Relaxed structures: WCo7

Biaxial strain was applied to WCo7 in the (100) plane. Positive strain is tensile. Indices refer to the conventional cell of the ordered crystal (Pmm2). On the hexagonal axes of the simpler crystal in which W and Co aren't told apart, (100) is of the type {11-20}. The atoms and the rest of the lattice relaxed, so that the only stress is the imposed one.

WCo7 (Pmm2), +0.5% biaxial strain in the (100) plane, spin-polarized, relaxed in PBE (VASP):
{"group": "Pmm2", "cell": {"a": 2.571, "b": 4.082, "c": 8.75}, "sites": [["Co", "1a", 0, 0, 0.8347], ["Co", "1b", 0, 0.5, 0.1588], ["Co", "1b", 0, 0.5, 0.6663], ["Co", "1c", 0.5, 0, 0.0739], ["Co", "1c", 0.5, 0, 0.5966], ["Co", "1d", 0.5, 0.5, 0.4246], ["Co", "1d", 0.5, 0.5, 0.9129], ["W", "1a", 0, 0, 0.3322]]}

WCo7 (Pmm2), +1% biaxial strain in the (100) plane, spin-polarized, relaxed in PBE (VASP):
{"group": "Pmm2", "cell": {"a": 2.561, "b": 4.102, "c": 8.794}, "sites": [["Co", "1a", 0, 0, 0.8343], ["Co", "1b", 0, 0.5, 0.1593], ["Co", "1b", 0, 0.5, 0.6667], ["Co", "1c", 0.5, 0, 0.0734], ["Co", "1c", 0.5, 0, 0.5961], ["Co", "1d", 0.5, 0.5, 0.4249], ["Co", "1d", 0.5, 0.5, 0.9134], ["W", "1a", 0, 0, 0.3318]]}

WCo7 (Pmm2), +1.5% biaxial strain in the (100) plane, spin-polarized, relaxed in PBE (VASP):
{"group": "Pmm2", "cell": {"a": 2.551, "b": 4.123, "c": 8.837}, "sites": [["Co", "1a", 0, 0, 0.8339], ["Co", "1b", 0, 0.5, 0.1599], ["Co", "1b", 0, 0.5, 0.667], ["Co", "1c", 0.5, 0, 0.073], ["Co", "1c", 0.5, 0, 0.5957], ["Co", "1d", 0.5, 0.5, 0.4253], ["Co", "1d", 0.5, 0.5, 0.9138], ["W", "1a", 0, 0, 0.3315]]}

WCo7 (Pmm2), +1.5% biaxial strain in the (100) plane, other dimensions held, spin-polarized, relaxed in PBE (VASP):
{"group": "Pmm2", "cell": {"a": 2.581, "b": 4.123, "c": 8.837}, "sites": [["Co", "1a", 0, 0, 0.8345], ["Co", "1b", 0, 0.5, 0.1595], ["Co", "1b", 0, 0.5, 0.6663], ["Co", "1c", 0.5, 0, 0.0738], ["Co", "1c", 0.5, 0, 0.5962], ["Co", "1d", 0.5, 0.5, 0.4245], ["Co", "1d", 0.5, 0.5, 0.9132], ["W", "1a", 0, 0, 0.332]]}
